Relaxed structures: ZrN

A uniaxial stress strained ZrN along [1-100]. Positive strain is tensile. The atoms and the rest of the lattice relaxed, so that the only stress is the imposed one.

ZrN (P63/mmc), relaxed in RPBE (GPAW):
{"group": "P6_3/mmc", "cell": {"a": 3.202, "c": 5.51}, "sites": [["N", "2a", 0, 0, 0], ["Zr", "2c", "1/3", "2/3", 0.25]]}

ZrN (P63/mmc), relaxed in PW91 (SIESTA):
{"group": "P6_3/mmc", "cell": {"a": 3.199, "c": 5.52}, "sites": [["N", "2a", 0, 0, 0], ["Zr", "2c", "1/3", "2/3", 0.25]]}

ZrN (P63/mmc), -1% uniaxial strain along [1-100], relaxed in PBE (VASP):
{"group": "Cmcm", "cell": {"a": 3.202, "b": 5.476, "c": 5.504}, "sites": [["N", "4a", 0, 0, 0], ["Zr", "4c", 0, 0.333, 0.75]]}

ZrN (P63/mmc), -1% uniaxial strain along [1-100], relaxed in r2SCAN (VASP):
{"group": "Cmcm", "cell": {"a": 3.196, "b": 5.465, "c": 5.497}, "sites": [["N", "4a", 0, 0, 0], ["Zr", "4c", 0, 0.3329, 0.75]]}

ZrN (P63/mmc), -2% uniaxial strain along [1-100], relaxed in PBE (VASP):
{"group": "Cmcm", "cell": {"a": 3.212, "b": 5.421, "c": 5.515}, "sites": [["N", "4a", 0, 0, 0], ["Zr", "4c", 0, 0.3328, 0.75]]}

ZrN (P63/mmc), -2% uniaxial strain along [1-100], relaxed in r2SCAN (VASP):
{"group": "Cmcm", "cell": {"a": 3.205, "b": 5.41, "c": 5.506}, "sites": [["N", "4a", 0, 0, 0], ["Zr", "4c", 0, 0.3327, 0.75]]}

ZrN (P63/mmc), -3% uniaxial strain along [1-100], relaxed in PBE (VASP):
{"group": "Cmcm", "cell": {"a": 3.221, "b": 5.366, "c": 5.526}, "sites": [["N", "4a", 0, 0, 0], ["Zr", "4c", 0, 0.3327, 0.75]]}

ZrN (P63/mmc), -3% uniaxial strain along [1-100], relaxed in RPBE (GPAW):
{"group": "Cmcm", "cell": {"a": 3.229, "b": 5.379, "c": 5.539}, "sites": [["N", "4a", 0, 0, 0], ["Zr", "4c", 0, 0.3325, 0.75]]}

ZrN (P63/mmc), -3% uniaxial strain along [1-100], relaxed in r2SCAN (VASP):
{"group": "Cmcm", "cell": {"a": 3.214, "b": 5.354, "c": 5.517}, "sites": [["N", "4a", 0, 0, 0], ["Zr", "4c", 0, 0.3326, 0.75]]}

ZrN (P63/mmc), -3% uniaxial strain along [1-100], relaxed in PW91 (SIESTA):
{"group": "Cmcm", "cell": {"a": 3.225, "b": 5.374, "c": 5.549}, "sites": [["N", "4a", 0, 0, 0], ["Zr", "4c", 0, 0.3328, 0.75]]}

ZrN (P63/mmc), -3% uniaxial strain along [1-100], other dimensions held, relaxed in PBE (VASP):
{"group": "Cmcm", "cell": {"a": 3.194, "b": 5.366, "c": 5.495}, "sites": [["N", "4a", 0, 0, 0], ["Zr", "4c", 0, 0.3331, 0.75]]}

ZrN (P63/mmc), -3% uniaxial strain along [1-100], other dimensions held, relaxed in r2SCAN (VASP):
{"group": "Cmcm", "cell": {"a": 3.187, "b": 5.354, "c": 5.488}, "sites": [["N", "4a", 0, 0, 0], ["Zr", "4c", 0, 0.333, 0.75]]}
